C42H24N16Te2 (P-1)

This crystal was modelled from C42H24N16O2 (P-1) by replacing O by Te.

The geometry is from r2SCAN+D3(BJ) (our DFT code, 500 eV cutoff) under symmetry constraints. Single-point runs followed with the hybrid TPSSh (VASP).

Computing times, on virtual CPUs of a shared AMD EPYC server
Method | k-points | One run
r2SCAN+D3(BJ) (our DFT code) | 5×3×3 | 2 min on 6 CPUs
r2SCAN+rVV10 (our DFT code) | 5×3×3 | 60 s on 8 CPUs
SCAN+rVV10 (VASP) | 5×3×3 | not given
TPSSh (VASP) | 3×2×2 | not given
HSE06+D3(BJ) (our DFT code) | 5×3×3 | 7 min on 16 CPUs
One run is the wall time to compute the 84-atom cell from scratch, at fixed geometry with those k-points, plus any analysis of its bands, orbitals and charges, which differs between methods.

An atom moved by 1.1 Å as the cell relaxed, so its bonds may not be those that it was built with. The last r2SCAN+D3(BJ) run on this cell left a force of 0.07 eV/Å, so it isn't at rest in the electronic state that this run found. Spin-orbit coupling is left out of the properties listed below, though the crystal holds Te. The formation energy's elemental references include diamond-cubic C. TPSSh is a global hybrid on the meta-GGA TPSS.

Band gap (eV): r2SCAN+D3(BJ) gives 0.03, TPSSh gives 0.12
Formation energy (eV/atom): r2SCAN+D3(BJ) gives 0.160
Volume per atom (Å³): r2SCAN+D3(BJ) gives 11.92

The r2SCAN+D3(BJ) gap is so narrow that the bands may be crossed or inverted.

At 0 K, r2SCAN+D3(BJ) finds almost no stiffness against one strain. In r2SCAN+D3(BJ) it is unstable against its elements.

The crystal is triclinic (P-1). Its primitive cell in POSCAR format:
C42H24N16Te2
1.0
6.8888 0.1038 0.049
0.1501 12.7878 0.2437
-1.2459 -0.3636 11.3519
H C N Te
24 42 16 2
Direct
0.9211 0.2931 0.5731
0.0789 0.7069 0.4269
0.2844 0.0761 0.4357
0.7156 0.9239 0.5643
0.2471 0.2687 0.4829
0.7529 0.7313 0.5171
0.7504 0.123 0.5883
0.2496 0.877 0.4117
0.6905 0.806 0.8271
0.3095 0.194 0.1729
0.1583 0.7954 0.9967
0.8417 0.2046 0.0033
0.8408 0.9072 0.9921
0.1592 0.0928 0.0079
0.3058 0.9 0.1594
0.6942 0.1 0.8406
0.7031 0.4222 0.852
0.2969 0.5778 0.148
0.1586 0.4463 0.0094
0.8414 0.5537 0.9906
0.57 0.4737 0.617
0.43 0.5263 0.383
0.8774 0.5464 0.6827
0.1226 0.4536 0.3173
0.145 0.2094 0.4989
0.855 0.7906 0.5011
0.8884 0.1289 0.553
0.1116 0.8711 0.447
0.009 0.0555 0.5072
0.991 0.9445 0.4928
0.4095 0.7136 0.7003
0.5905 0.2864 0.2997
0.1342 0.6933 0.8081
0.8658 0.3067 0.1919
0.3212 0.7332 0.8041
0.6788 0.2668 0.1959
0.8661 0.0034 0.1944
0.1339 0.9966 0.8056
0.5669 0.998 0.2811
0.4331 0.002 0.7189
0.6724 0.9696 0.1861
0.3276 0.0304 0.8139
0.4117 0.7929 0.8986
0.5883 0.2071 0.1014
0.6072 0.8263 0.8998
0.3928 0.1737 0.1002
0.3065 0.8208 0.9957
0.6935 0.1792 0.0043
0.5863 0.9111 0.0895
0.4137 0.0889 0.9105
0.6919 0.8827 0.9928
0.3081 0.1173 0.0072
0.3896 0.879 0.0872
0.6104 0.121 0.9128
0.4412 0.3027 0.75
0.5588 0.6973 0.25
0.1423 0.3196 0.8349
0.8577 0.6804 0.1651
0.3364 0.3516 0.8361
0.6636 0.6484 0.1639
0.4185 0.4255 0.9182
0.5815 0.5745 0.0818
0.6151 0.457 0.9163
0.3849 0.543 0.0837
0.3068 0.4709 0.0051
0.6932 0.5291 0.9949
0.9773 0.2226 0.5465
0.0227 0.7774 0.4535
0.167 0.1083 0.4746
0.833 0.8917 0.5254
0.4789 0.699 0.6128
0.5211 0.301 0.3872
0.9806 0.6592 0.8132
0.0194 0.3408 0.1868
0.0249 0.0329 0.2042
0.9751 0.9671 0.7958
0.4799 0.0217 0.3594
0.5201 0.9783 0.6406
0.5226 0.2599 0.6785
0.4774 0.7401 0.3215
0.9829 0.2915 0.8308
0.0171 0.7085 0.1692
0.7843 0.4796 0.5651
0.2157 0.5204 0.4349